Relaxed structures: ZnS

Films of ZnS with (110) faces were cut to different thicknesses. Each has the bulk's composition, and bare surfaces. The in-plane lattice was held at the bulk's, and all atoms relaxed.

The (110) surface of ZnS (F-43m), 3.8 Å film, relaxed in PBE (VASP):
4
Lattice="5.445 0 0 0 3.8502 0 0 0 14.925" pbc="T T F"
S 1.565 0 6.36
Zn 2.519 1.925 7.149
Zn 5.241 0 7.776
S 4.287 1.925 8.565
